Relaxed structures: CdZn6S7

In CdZn6S7, every Cd atom was replaced by Hg or Pb. Each began in the structure of CdZn6S7, and the atoms and the lattice relaxed within its symmetry.

HgZn6S7 (R3m), relaxed in PBEsol (VASP):
{"group": "R3m", "cell": {"a": 3.83, "c": 66.253}, "sites": [["Hg", "3a", 0, 0, 0.9984], ["S", "3a", 0, 0, 0.1085], ["S", "3a", 0, 0, 0.2477], ["S", "3a", 0, 0, 0.3955], ["S", "3a", 0, 0, 0.5346], ["S", "3a", 0, 0, 0.6827], ["S", "3a", 0, 0, 0.8216], ["S", "3a", 0, 0, 0.9607], ["Zn", "3a", 0, 0, 0.1435], ["Zn", "3a", 0, 0, 0.2827], ["Zn", "3a", 0, 0, 0.4305], ["Zn", "3a", 0, 0, 0.5696], ["Zn", "3a", 0, 0, 0.7175], ["Zn", "3a", 0, 0, 0.8566]]}

PbZn6S7 (R3m), unstable to distortion according to a learned potential, relaxed in r2SCAN (VASP):
{"group": "R3m", "cell": {"a": 3.844, "c": 69.609}, "sites": [["Pb", "3a", 0, 0, 0.9991], ["S", "3a", 0, 0, 0.1104], ["S", "3a", 0, 0, 0.2436], ["S", "3a", 0, 0, 0.3994], ["S", "3a", 0, 0, 0.5326], ["S", "3a", 0, 0, 0.6886], ["S", "3a", 0, 0, 0.8215], ["S", "3a", 0, 0, 0.9551], ["Zn", "3a", 0, 0, 0.1444], ["Zn", "3a", 0, 0, 0.2776], ["Zn", "3a", 0, 0, 0.4333], ["Zn", "3a", 0, 0, 0.5666], ["Zn", "3a", 0, 0, 0.7224], ["Zn", "3a", 0, 0, 0.8555]]}

PbZn6S7 (R3m), unstable to distortion according to a learned potential, relaxed in PBEsol (VASP):
{"group": "R3m", "cell": {"a": 3.821, "c": 69.16}, "sites": [["Pb", "3a", 0, 0, 0.9988], ["S", "3a", 0, 0, 0.1104], ["S", "3a", 0, 0, 0.2438], ["S", "3a", 0, 0, 0.3993], ["S", "3a", 0, 0, 0.5327], ["S", "3a", 0, 0, 0.6884], ["S", "3a", 0, 0, 0.8216], ["S", "3a", 0, 0, 0.9552], ["Zn", "3a", 0, 0, 0.1444], ["Zn", "3a", 0, 0, 0.2777], ["Zn", "3a", 0, 0, 0.4332], ["Zn", "3a", 0, 0, 0.5667], ["Zn", "3a", 0, 0, 0.7223], ["Zn", "3a", 0, 0, 0.8555]]}

PbZn6S7 (R3m), held on the lattice of CdZn6S7, relaxed in r2SCAN (VASP):
{"group": "R3m", "cell": {"a": 3.849, "c": 66.511}, "sites": [["Pb", "3a", 0, 0, 0.0013], ["S", "3a", 0, 0, 0.0454], ["S", "3a", 0, 0, 0.1788], ["S", "3a", 0, 0, 0.3117], ["S", "3a", 0, 0, 0.4677], ["S", "3a", 0, 0, 0.601], ["S", "3a", 0, 0, 0.7567], ["S", "3a", 0, 0, 0.8899], ["Zn", "3a", 0, 0, 0.1441], ["Zn", "3a", 0, 0, 0.2771], ["Zn", "3a", 0, 0, 0.4329], ["Zn", "3a", 0, 0, 0.5662], ["Zn", "3a", 0, 0, 0.7221], ["Zn", "3a", 0, 0, 0.8552]]}

PbZn6S7 (R3m), held on the lattice of CdZn6S7, relaxed in PBEsol (VASP):
{"group": "R3m", "cell": {"a": 3.828, "c": 66.098}, "sites": [["Pb", "3a", 0, 0, 0.9985], ["S", "3a", 0, 0, 0.1101], ["S", "3a", 0, 0, 0.2434], ["S", "3a", 0, 0, 0.399], ["S", "3a", 0, 0, 0.5323], ["S", "3a", 0, 0, 0.6883], ["S", "3a", 0, 0, 0.8212], ["S", "3a", 0, 0, 0.9547], ["Zn", "3a", 0, 0, 0.1449], ["Zn", "3a", 0, 0, 0.278], ["Zn", "3a", 0, 0, 0.4337], ["Zn", "3a", 0, 0, 0.5671], ["Zn", "3a", 0, 0, 0.7229], ["Zn", "3a", 0, 0, 0.856]]}
